HfZr2SiO8 (Cmm2)

The starting structure is that of HfO2 (P4_2/mnm), with 1/2 of the Hf replaced by Zr and 1/4 of the Hf replaced by Si in one ordered arrangement.

VASP relaxed the cell in PBE, with PBE PAW potentials (O, Si, Zr_sv, Hf_pv), a 520 eV cutoff, Gaussian smearing of 0.02 eV. That geometry also served for the hybrid HSEsol (our DFT code). A copy was also relaxed with the machine-learned potential MACE-MPA-0.

Computing times, on virtual CPUs of a shared Intel Xeon (Granite Rapids) server
Method | k-points | One run
PBE (VASP) | 5×5×4 | not given
HSEsol (our DFT code) | 3×3×2 | 1.8 min on 1 CPU
MACE-MPA-0 | n/a | under 1 s on 1 CPU
One run is the wall time to compute the 12-atom cell from scratch, at fixed geometry with those k-points, plus any analysis of its bands, orbitals and charges, which differs between methods.

The crystal is orthorhombic (Cmm2). Its primitive cell in POSCAR format:
HfZr2SiO8
1.0
3.3286 -3.3421 0
3.3286 3.3421 0
0 0 6.2689
O Si Zr Hf
8 1 2 1
Direct
0.1844 0.1844 0.2812
0.6919 0.3081 0.0028
0.3081 0.6919 0.0028
0.8156 0.8156 0.2812
0.1827 0.1827 0.7177
0.7186 0.2814 0.4983
0.2814 0.7186 0.4983
0.8173 0.8173 0.7177
0 0 0.4989
0 0 0.0006
0.5 0.5 0.7395
0.5 0.5 0.2611

Hf has 6 O at 2.07 to 2.10 Å; Zr has 6 O at 2.06 to 2.15 Å; Si has 6 O at 1.83 to 1.88 Å.

At 0 K, PBE finds it unstable, with imaginary vibration at the zone centre (down to 28i cm⁻¹).

Property | Method and value
Band gap (eV) | PBE gives 2.55, HSEsol gives 4.06
Formation energy (eV/atom) | PBE gives −3.146, MACE-MPA-0 gives −3.265
Volume per atom (Å³) | PBE gives 11.62, MACE-MPA-0 gives 11.71
Bulk modulus (GPa) | MACE-MPA-0 gives 205
Harmonic-mean electron mass (m_e) | PBE gives 0.971
Harmonic-mean hole mass (m_e) | PBE gives 2.34

In PBE the gap is direct; the valence edge is mainly O p; the conduction edge is mainly Zr d. TASK in the program GPAW has no result, as it didn't converge within the allowed steps.